Relaxed structures: DyLaNi2C4

Biaxial strain was applied to DyLaNi2C4 in the (001) plane. Positive strain is tensile. Indices refer to the conventional cell of the ordered crystal (Amm2). The atoms and the rest of the lattice relaxed, so that the only stress is the imposed one.

DyLaNi2C4 (Amm2), -1.2% biaxial strain in the (001) plane, spin-polarized, relaxed in PBEsol:
{"group": "Amm2", "cell": {"a": 7.401, "b": 4.455, "c": 6.029}, "sites": [["C", "8f", 0.2691, 0.153, 0.6968], ["Dy", "2b", 0.5, 0, 0.0013], ["La", "2a", 0, 0, 0.9955], ["Ni", "4c", 0.2655, 0, 0.3879]]}

DyLaNi2C4 (Amm2), +1.2% biaxial strain in the (001) plane, spin-polarized, relaxed in PBEsol:
{"group": "Amm2", "cell": {"a": 7.581, "b": 4.563, "c": 5.916}, "sites": [["C", "8f", 0.2687, 0.1503, 0.6991], ["Dy", "2b", 0.5, 0, 0.9985], ["La", "2a", 0, 0, 0.994], ["Ni", "4c", 0.2642, 0, 0.3855]]}

DyLaNi2C4 (Amm2), +2.4% biaxial strain in the (001) plane, spin-polarized, relaxed in PBEsol:
{"group": "Amm2", "cell": {"a": 7.671, "b": 4.617, "c": 5.865}, "sites": [["C", "8f", 0.2681, 0.1488, 0.7001], ["Dy", "2b", 0.5, 0, 0.9982], ["La", "2a", 0, 0, 0.9934], ["Ni", "4c", 0.2639, 0, 0.3839]]}

DyLaNi2C4 (Amm2), +2.4% biaxial strain in the (001) plane, other dimensions held, spin-polarized, relaxed in PBEsol:
{"group": "Amm2", "cell": {"a": 7.671, "b": 4.617, "c": 5.97}, "sites": [["C", "8f", 0.2677, 0.1486, 0.6994], ["Dy", "2b", 0.5, 0, 0.9986], ["La", "2a", 0, 0, 0.9945], ["Ni", "4c", 0.2642, 0, 0.3846]]}
